Relaxed structures: PtSn

One point defect at a time was put into PtSn: Pt vacancy; Sn-on-Pt antisite; O interstitial. The perfect cell has 32 atoms. Its lattice was held, and the atoms relaxed.

PtSn (P63/mmc), relaxed in PBE (Quantum ESPRESSO):
{"group": "P6_3/mmc", "cell": {"a": 4.189, "c": 5.511}, "sites": [["Pt", "2a", 0, 0, 0], ["Sn", "2d", "1/3", "2/3", 0.75]]}

A neutral Pt vacancy in PtSn (P63/mmc), 32-atom cell, relaxed in PBE (Quantum ESPRESSO):
{"group": "P-3m1", "cell": {"a": 8.378, "c": 11.021}, "sites": [["Pt", "1b", 0, 0, 0.5], ["Pt", "2c", 0, 0, 0.2427], ["Pt", "3e", 0, 0.5, 0], ["Pt", "3f", 0, 0.5, 0.5], ["Pt", "6i", 0.0011, 0.5006, 0.7498], ["Sn", "2d", "1/3", "2/3", 0.1262], ["Sn", "2d", "1/3", "2/3", 0.6269], ["Sn", "6i", 0.1635, 0.3271, 0.8766], ["Sn", "6i", 0.1654, 0.3308, 0.3746]]}

A neutral Sn-on-Pt antisite in PtSn (P63/mmc), 32-atom cell, relaxed in PBE (Quantum ESPRESSO):
{"group": "P-3m1", "cell": {"a": 8.378, "c": 11.021}, "sites": [["Pt", "1b", 0, 0, 0.5], ["Pt", "2c", 0, 0, 0.2474], ["Pt", "3e", 0, 0.5, 0], ["Pt", "3f", 0, 0.5, 0.5], ["Pt", "6i", 0.0054, 0.5027, 0.2532], ["Sn", "1a", 0, 0, 0], ["Sn", "2d", "1/3", "2/3", 0.1244], ["Sn", "2d", "1/3", "2/3", 0.6211], ["Sn", "6i", 0.1653, 0.3307, 0.3763], ["Sn", "6i", 0.1767, 0.3533, 0.8663]]}

A neutral O interstitial in PtSn (P63/mmc), 32-atom cell, relaxed in PBE (Quantum ESPRESSO):
{"group": "P3m1", "cell": {"a": 8.378, "c": 11.021}, "sites": [["O", "1a", 0, 0, 0.2719], ["Pt", "1b", "1/3", "2/3", 0.0034], ["Pt", "1b", "1/3", "2/3", 0.2538], ["Pt", "1b", "1/3", "2/3", 0.5051], ["Pt", "1b", "1/3", "2/3", 0.752], ["Pt", "3d", 0.331, 0.1655, 0.7531], ["Pt", "3d", 0.3352, 0.1676, 0.5038], ["Pt", "3d", 0.3421, 0.171, 0.0031], ["Pt", "3d", 0.3473, 0.1737, 0.2563], ["Sn", "1a", 0, 0, 0.088], ["Sn", "1a", 0, 0, 0.628], ["Sn", "1c", "2/3", "1/3", 0.3766], ["Sn", "1c", "2/3", "1/3", 0.8718], ["Sn", "3d", 0.0002, 0.5001, 0.13], ["Sn", "3d", 0.1668, 0.3336, 0.38], ["Sn", "3d", 0.1682, 0.3364, 0.8763], ["Sn", "3d", 0.5008, 0.0016, 0.629]]}
